Relaxed structures: CoCu3Al2

The amount of Pt in CoCu3Al2 was varied, by putting it in place of one Cu atom (8-fold site) in cells of 24 and 12 atoms. In each cell the atoms and the lattice relaxed.

Pt substituting for Cu (8-fold site) in CoCu3Al2 (R-3m), 8.33% Pt, spin-polarized, relaxed in PBEsol (VASP):
{"group": "R-3m", "cell": {"a": 7.734, "c": 20.109}, "sites": [["Al", "6c", 0, 0, 0.3844], ["Al", "18h", 0.005, 0.5025, 0.3852], ["Co", "3b", 0, 0, 0.5], ["Co", "9d", 0, 0.5, 0.5], ["Cu", "6c", 0, 0, 0.1299], ["Cu", "9e", 0, 0.5, 0], ["Cu", "18h", 0.0006, 0.5003, 0.1259], ["Pt", "3a", 0, 0, 0]]}

Pt substituting for Cu (8-fold site) in CoCu3Al2 (R-3m), 16.7% Pt, spin-polarized, relaxed in PBEsol (VASP):
12
Lattice="-1.9213 3.3277 0 1.9213 3.3277 0 -1.9213 1.1092 -13.6917" pbc="T T T"
Al -1.921 3.328 -12.515
Cu 0 4.437 -11.016
Co -1.921 3.328 -10.193
Cu -1.921 5.546 -9.366
Al -1.921 3.328 -7.88
Cu 0 2.218 -6.846
Al 0 4.437 -5.811
Cu 0 2.218 -4.326
Co 0 4.437 -3.498
Cu -1.921 3.328 -2.675
Al 0 4.437 -1.177
Pt 0 0 0
